Relaxed structures: VSe2

The crystal structure of VSe2 was changed from octahedral (1T) to pyrite or trigonal prismatic (2H). The composition was held, and the atoms and the lattice relaxed within each structure's symmetry.

VSe2 (Pa-3), spin-polarized, relaxed in PBE+D3(BJ) (VASP):
{"group": "Pa-3", "cell": {"a": 6.147}, "sites": [["Se", "8c", 0.1167, 0.6167, 0.8833], ["V", "4a", 0, 0, 0]]}
